Relaxed structures: Sc3In2N5

Biaxial strain was applied to Sc3In2N5 in the (0001) plane. Positive strain is tensile. Indices refer to the conventional cell of the ordered crystal (R-3m). On the cubic axes of the simpler crystal in which Sc and In aren't told apart, (0001) is of the type {111}. The atoms and the rest of the lattice relaxed, so that the only stress is the imposed one.

Sc3In2N5 (R-3m), -2.4% biaxial strain in the (0001) plane, relaxed in PBEsol (VASP):
{"group": "R-3m", "cell": {"a": 3.156, "c": 39.429}, "sites": [["In", "6c", 0, 0, 0.4003], ["N", "3b", 0, 0, 0.5], ["N", "6c", 0, 0, 0.102], ["N", "6c", 0, 0, 0.3015], ["Sc", "3a", 0, 0, 0], ["Sc", "6c", 0, 0, 0.1996]]}

Sc3In2N5 (R-3m), -1.2% biaxial strain in the (0001) plane, relaxed in PBEsol (VASP):
{"group": "R-3m", "cell": {"a": 3.195, "c": 39.167}, "sites": [["In", "6c", 0, 0, 0.4003], ["N", "3b", 0, 0, 0.5], ["N", "6c", 0, 0, 0.102], ["N", "6c", 0, 0, 0.3016], ["Sc", "3a", 0, 0, 0], ["Sc", "6c", 0, 0, 0.1997]]}

Sc3In2N5 (R-3m), +1.2% biaxial strain in the (0001) plane, relaxed in PBEsol (VASP):
{"group": "R-3m", "cell": {"a": 3.273, "c": 38.654}, "sites": [["In", "6c", 0, 0, 0.4002], ["N", "3b", 0, 0, 0.5], ["N", "6c", 0, 0, 0.102], ["N", "6c", 0, 0, 0.3016], ["Sc", "3a", 0, 0, 0], ["Sc", "6c", 0, 0, 0.1997]]}

Sc3In2N5 (R-3m), +2.4% biaxial strain in the (0001) plane, relaxed in PBEsol (VASP):
{"group": "R-3m", "cell": {"a": 3.311, "c": 38.401}, "sites": [["In", "6c", 0, 0, 0.4002], ["N", "3b", 0, 0, 0.5], ["N", "6c", 0, 0, 0.102], ["N", "6c", 0, 0, 0.3017], ["Sc", "3a", 0, 0, 0], ["Sc", "6c", 0, 0, 0.1998]]}

Sc3In2N5 (R-3m), +2.4% biaxial strain in the (0001) plane, other dimensions held, relaxed in PBEsol (VASP):
{"group": "R-3m", "cell": {"a": 3.311, "c": 38.909}, "sites": [["In", "6c", 0, 0, 0.4002], ["N", "3b", 0, 0, 0.5], ["N", "6c", 0, 0, 0.102], ["N", "6c", 0, 0, 0.3017], ["Sc", "3a", 0, 0, 0], ["Sc", "6c", 0, 0, 0.1998]]}
